Monoclinic In3Al3GaP2As5 from first principles

This crystal was derived from In3Al4P2As5 (Cm; itself made from AlAs by substitution) by replacing 25% of the Al by Ga in an ordered pattern.

The geometry is from HSE06 (our DFT code, 420 eV cutoff) under symmetry constraints. Values from r2SCAN (our DFT code) and the machine-learned potential MACE-MPA-0 follow a separate relaxation.

Computing times, on virtual CPUs of a shared AMD EPYC server
Method | k-points | One run
HSE06 (our DFT code) | 4×4×2 | 1.9 min on 2 CPUs
r2SCAN (our DFT code) | 6×6×3 | 3.2 min on 1 CPU
r2SCAN+D3(BJ)-ATM (our DFT code) | 6×6×3 | 1.8 min on 1 CPU
DD-RSH-CAM (our DFT code) | 4×4×2 | 1.9 min on 2 CPUs
MACE-MPA-0 | n/a | under 1 s on 1 CPU
One run is the wall time to compute the 14-atom cell from scratch, at fixed geometry with those k-points, plus any analysis of its bands, orbitals and charges, which differs between methods. One run of DD-RSH-CAM (our DFT code) leaves out the run for its permittivity. Semilocal runs correct the energies, forces and stresses of HSE06 (our DFT code) for a coarse k-mesh, and a single run's time leaves them out.

The formation energy's elemental references include orthorhombic P. The HSE06 k-mesh is coarse, which can put its gap about 0.05 eV off.

The crystal is monoclinic (Cm). Its primitive cell in POSCAR format:
In3Al3GaP2As5
1.0
0 -4.1012 0
-8.9418 2.0506 0.0056
3.7708 0 -9.3123
Ga Al P As In
1 3 2 5 3
Direct
0.9975 0.995 0.0052
0.7125 0.4249 0.1389
0.2847 0.5695 0.8511
0.8598 0.7195 0.5787
0.1502 0.3004 0.6825
0.9984 0.9968 0.2418
0.5692 0.1383 0.9793
0.724 0.448 0.3899
0.2754 0.5509 0.09
0.8567 0.7133 0.8235
0.4265 0.8529 0.5423
0.5772 0.1544 0.7233
0.1433 0.2866 0.4242
0.4247 0.8494 0.2791

Method | Band gap (eV) | Formation energy (eV/atom) | Volume per atom (Å³) | Bulk modulus (GPa)
HSE06 | 1.72 | −0.483 | 24.39 | 70
r2SCAN | 1.41 | −0.499 | 24.35 | 70
MACE-MPA-0 | n/a | −0.363 | 25.06 | 68

In HSE06 the gap is direct. LDA in the program GPAW disagrees on the band gap, giving 0.71 eV. PBEsol in our DFT code disagrees on the band gap, giving 0.88 eV.

At 0 K, PBEsol in our DFT code finds no imaginary vibration at the zone centre.